Computed properties of TiFeB2 (P21/c)

TiFeB2 was built from TiB (Pnma) by making a 2 + 2 superlattice of Ti and V (010) planes, then replacing V by Fe.

How was it computed?
Structure relaxed by r2SCAN in the program VASP. Relaxed separately: PBEsol (GPAW) and the machine-learned potential PET-OMat-S.

Computing times, on virtual CPUs of a shared Intel Xeon server
Method | k-points | One run
r2SCAN (VASP) | 7×5×5 | not given
r2SCAN (GPAW) | 7×5×5 | 11 min on 8 CPUs
PBEsol (GPAW) | 7×5×5 | 3.9 min on 8 CPUs
OFR2 (VASP) | 7×5×5 | not given
PET-OMat-S | n/a | under 1 s on 1 CPU
One run is the wall time to compute the 16-atom cell from scratch, at fixed geometry with those k-points, plus any analysis of its bands, orbitals and charges, which differs between methods.

r2SCAN tends to overstate a metal's moments. The density of states is a broadened average over interpolated bands, and can be 20% or more from the value at the Fermi level itself. Bulk TiFeB2 was computed with parallel spins. At its relaxed geometry under PBEsol, the lower of two antiparallel starts ends about 30 meV per magnetic atom higher, and no other order was tried. That test may not hold for r2SCAN, which finds much larger moments.

Where are the atoms?
{"space_group": "P21/c (No. 14)", "abc_angstrom": [5.942, 4.355, 5.824], "angles": [90, 90.3, 90], "sites": [["B", "4e", 0.3799, 0.4031, 0.0293], ["B", "4e", 0.8735, 0.3939, 0.0324], ["Fe", "4e", 0.6187, 0.3728, 0.3216], ["Ti", "4e", 0.1337, 0.3827, 0.3265]]}

What does the calculation predict?
Formation energy (eV/atom): r2SCAN gives −0.542, PBEsol gives −0.624, PET-OMat-S gives −0.589
Spin moment per atom (μB): r2SCAN gives 0.54, PBEsol gives 0.29
Volume per atom (Å³): r2SCAN gives 9.42, PBEsol gives 9.01, PET-OMat-S gives 9.23
Bulk modulus (GPa): PET-OMat-S gives 208
Density of states within 0.4 eV of E_F (states/eV per atom): r2SCAN gives 0.42, PBEsol gives 0.66

It has no band gap in r2SCAN, and the states at the Fermi level are mainly Fe d and Ti d.

What is known of its stability?
At 0 K, PET-OMat-S finds no imaginary vibration in a supercell of 32 atoms.